Crystal record: ErCo2Ni3In (Pnma)

The starting structure is that of LuNi5Sn (Pnma), with Lu replaced by Er, the Ni on one of its sites replaced by Co, and Sn replaced by In.

VASP relaxed the atoms and the lattice in PBE, with PBE PAW potentials (Co, Ni_pv, In_d, Er_3), a 520 eV cutoff, Gaussian smearing of 0.1 eV and 3×6×3 k-points along the computed cell's own vectors. The spins are collinear and spin–orbit coupling is left out, so no moment has an orbital part. An atom's moment is the part within a sphere round it, so the atoms' moments needn't add up to the cell's. In a test, such moments on V to Ni lay typically 0.2 to 0.4 μB from measured ordered moments. In a test, a search of spin orders like the one below ended with antiparallel spins for three in four known antiferromagnets, and with parallel ones for seven in eight ferromagnets.

Computing times, on virtual CPUs of a shared Intel Xeon server
Method | k-points | Work | Runs | Total CPU time
PBE (VASP) | 3×6×3 | 1 cell of 28 atoms, relaxed | 4 | 18 h
A total includes any relaxation, mostly from another method's geometry, and further runs for band edges, spin states, other properties or references, whose cells and meshes can differ.

The 4f electrons of Er are frozen in the core, as in Er³⁺, so no computed moment includes theirs. By Hund's rules the free ion has 9 μB, from spin and orbit together, and a crystal's field can lower that. The PBE formation energy is against the pure elements, each relaxed by the same method, and has no fitted corrections. In a test on known compounds, such values lay typically 0.05 eV per atom from measured enthalpies, and over 0.18 in one case of ten. It doesn't show whether the crystal is stable against other compounds.

The crystal is orthorhombic (Pnma). Its 28-atom cell in extended XYZ format, in Å:
28
Lattice="8.165 0 0 0 4.7122 0 0 0 10.3698" pbc="T T T"
Co 4.603 0.02 8.417
Co 7.645 4.692 3.232
Co 0.52 2.336 7.138
Co 3.562 2.376 1.953
Co 3.562 4.692 1.953
Co 0.52 0.02 7.138
Co 7.645 2.376 3.232
Co 4.603 2.336 8.417
Ni 3.452 3.534 10.193
Ni 0.631 1.178 5.008
Ni 7.534 3.534 5.362
Ni 4.713 1.178 0.177
Ni 5.664 1.178 2.458
Ni 6.584 3.534 7.643
Ni 1.581 1.178 2.727
Ni 2.501 3.534 7.912
Ni 0.335 3.534 9.269
Ni 3.748 1.178 4.084
Ni 4.417 3.534 6.285
Ni 7.83 1.178 1.101
In 1.136 3.534 1.379
In 2.947 1.178 6.564
In 5.218 3.534 3.805
In 7.029 1.178 8.99
Er 6.144 3.534 0.681
Er 6.103 1.178 5.866
Er 2.062 3.534 4.504
Er 2.021 1.178 9.689

Spin moments in μB, without the 4f electrons of Er, in the same order of atoms:
PBE: 1.32 1.32 1.32 1.32 1.32 1.32 1.32 1.32 0.34 0.34 0.34 0.34 0.45 0.45 0.45 0.45 0.06 0.06 0.06 0.06 −0.04 −0.04 −0.04 −0.04 −0.15 −0.15 −0.15 −0.15

Property | Method and value
Net spin moment of the 28-atom cell, without the 4f electrons of Er | PBE gives 12.57 μB
Formation energy | PBE gives −0.257 eV/atom
Volume | PBE gives 14.25 Å³ per atom

In PBE the state given has parallel spins, and no gap or one of under 0.1 eV. Its spins started with sizes of 2.5 μB on Co and 1.5 μB on Ni. The crystal was first relaxed from a start with parallel spins, and two other patterns of signs were then tried at that geometry. The first state is the one given. The nearest other had antiparallel spins that cancel, and lay 9 meV per atom of Co or Ni above it. So small a difference leaves the true order open. The relaxation kept the symmetry of the atoms and their starting spins. Any distortions of under 0.02 Å were then averaged out.